Relaxed structures: Cd2SSe

One point defect at a time was put into Cd2SSe: Se vacancy (site 2 of 3); Li interstitial. The perfect cell has 24 atoms. Its lattice was held, and the atoms relaxed.

Cd2SSe (Pm), relaxed in r2SCAN:
{"group": "Pm", "cell": {"a": 7.351, "b": 4.246, "c": 10.407, "beta": 90.04}, "sites": [["Cd", "1a", 0.0004, 0, 0.0104], ["Cd", "1a", 0.3323, 0, 0.6549], ["Cd", "1a", 0.6749, 0, 0.3397], ["Cd", "1b", 0.1584, 0.5, 0.3358], ["Cd", "1b", 0.4997, 0.5, 0.9993], ["Cd", "1b", 0.8345, 0.5, 0.6606], ["S", "1a", 0.0006, 0, 0.2553], ["S", "1a", 0.6683, 0, 0.5845], ["S", "1b", 0.165, 0.5, 0.5804], ["Se", "1a", 0.3302, 0, 0.9103], ["Se", "1b", 0.4993, 0.5, 0.2534], ["Se", "1b", 0.8364, 0.5, 0.9155]]}

Cd2SSe (Pm), relaxed in PBEsol:
{"group": "Pm", "cell": {"a": 7.286, "b": 4.208, "c": 10.315, "beta": 90.04}, "sites": [["Cd", "1a", 0.0002, 0, 0.0108], ["Cd", "1a", 0.3323, 0, 0.6547], ["Cd", "1a", 0.6751, 0, 0.3398], ["Cd", "1b", 0.1582, 0.5, 0.3359], ["Cd", "1b", 0.4998, 0.5, 0.9993], ["Cd", "1b", 0.8345, 0.5, 0.6602], ["S", "1a", 0.0007, 0, 0.2554], ["S", "1a", 0.6682, 0, 0.5846], ["S", "1b", 0.1651, 0.5, 0.5805], ["Se", "1a", 0.33, 0, 0.9102], ["Se", "1b", 0.4992, 0.5, 0.2534], ["Se", "1b", 0.8366, 0.5, 0.9153]]}

A neutral Se vacancy (site 2 of 3) in Cd2SSe (Pm), 24-atom cell, relaxed in r2SCAN:
23
Lattice="-7.351 -4.2458 0.0024 7.351 -4.2458 -0.0024 -0.0034 -4.2458 10.407" pbc="T T T"
Cd -7.125 -4.246 0.128
Cd -0.713 -4.246 0.367
Se -3.727 -6.419 2.405
Se 3.624 -6.318 2.403
S 0.018 -8.492 2.681
S -0.052 -4.246 2.787
Cd -2.44 -8.492 3.471
Cd -2.563 -4.246 3.499
Cd 1.229 -6.402 3.565
Cd -6.122 -6.335 3.567
S -2.397 -8.492 6.032
S 1.364 -6.455 6.149
S -2.396 -4.246 6.075
S -5.987 -6.282 6.152
Cd -1.12 -10.593 6.815
Cd -1.12 -6.39 6.815
Cd -4.87 -8.492 6.905
Cd 2.638 -8.492 7.345
Se -1.209 -10.703 9.513
Se -4.69 -8.492 9.549
Se -1.209 -6.281 9.513
Cd 3.498 -10.061 10.047
Cd 3.498 -6.922 10.047

A neutral Se vacancy (site 2 of 3) in Cd2SSe (Pm), 24-atom cell, relaxed in PBEsol:
23
Lattice="-7.2856 -4.2081 0.0023 7.2856 -4.2081 -0.0023 -0.0032 -4.2081 10.3155" pbc="T T T"
Cd -7.062 -4.208 0.13
Cd -0.695 -4.208 0.363
Se -3.696 -6.364 2.375
Se 3.589 -6.26 2.372
S 0.015 -8.416 2.661
S -0.044 -4.208 2.767
Cd -2.421 -8.416 3.444
Cd -6.067 -6.277 3.54
Cd 1.219 -6.347 3.538
Cd -2.534 -4.208 3.456
S -2.381 -8.416 5.982
S -2.374 -4.208 6.014
S 1.353 -6.399 6.1
S -5.933 -6.226 6.102
Cd -1.111 -10.499 6.753
Cd -1.111 -6.334 6.753
Cd -4.831 -8.416 6.851
Cd 2.619 -8.416 7.279
Se -1.204 -10.613 9.429
Se -1.204 -6.219 9.429
Se -4.64 -8.416 9.476
Cd 3.464 -9.966 9.953
Cd 3.464 -6.867 9.953

A neutral Li interstitial in Cd2SSe (Pm), 24-atom cell, relaxed in r2SCAN:
25
Lattice="-7.351 -4.2458 0.0024 7.351 -4.2458 -0.0024 -0.0034 -4.2458 10.407" pbc="T T T"
Cd -3.65 -6.284 0.14
Cd 3.615 -6.284 0.085
Cd -0.061 -8.364 0.259
Cd -0.061 -4.204 0.259
Se -3.73 -6.284 2.746
Se 3.602 -6.284 2.704
S -0.037 -8.394 2.774
S -0.037 -4.174 2.774
Cd -2.439 -8.418 3.594
Cd -6.244 -6.284 3.556
Cd 1.117 -6.284 3.617
Cd -2.439 -4.149 3.594
S -2.486 -8.432 6.136
S -6.211 -6.284 6.097
S -2.486 -4.136 6.136
S 1.153 -6.284 6.209
Cd 2.429 -8.477 6.813
Cd -4.922 -8.336 6.815
Cd -1.269 -10.53 6.942
Cd -1.374 -6.284 6.875
Li 1.161 -6.284 8.646
Se -4.981 -8.436 9.528
Se 2.37 -8.377 9.526
Se -1.232 -10.53 9.589
Se -1.232 -6.284 9.59

A neutral Li interstitial in Cd2SSe (Pm), 24-atom cell, relaxed in PBEsol:
25
Lattice="-7.2856 -4.2081 0.0023 7.2856 -4.2081 -0.0023 -0.0032 -4.2081 10.3155" pbc="T T T"
Cd -3.624 -6.228 0.127
Cd 3.582 -6.228 0.11
Cd -0.059 -8.295 0.25
Cd -0.059 -4.161 0.25
S -0.037 -8.323 2.744
Se -3.699 -6.228 2.714
Se 3.573 -6.228 2.702
S -0.037 -4.133 2.744
Cd -6.188 -6.228 3.526
Cd -2.414 -8.335 3.567
Cd 1.099 -6.228 3.573
Cd -2.414 -4.121 3.567
S -6.153 -6.228 6.043
S -2.463 -8.354 6.086
S 1.143 -6.228 6.139
S -2.463 -4.102 6.086
Cd 2.405 -8.396 6.756
Cd -4.88 -8.268 6.758
Cd -1.353 -6.228 6.821
Cd -1.256 -10.436 6.876
Li 1.151 -6.228 8.571
Se -4.932 -8.35 9.445
Se 2.353 -8.314 9.443
Se -1.22 -10.436 9.501
Se -1.233 -6.228 9.509
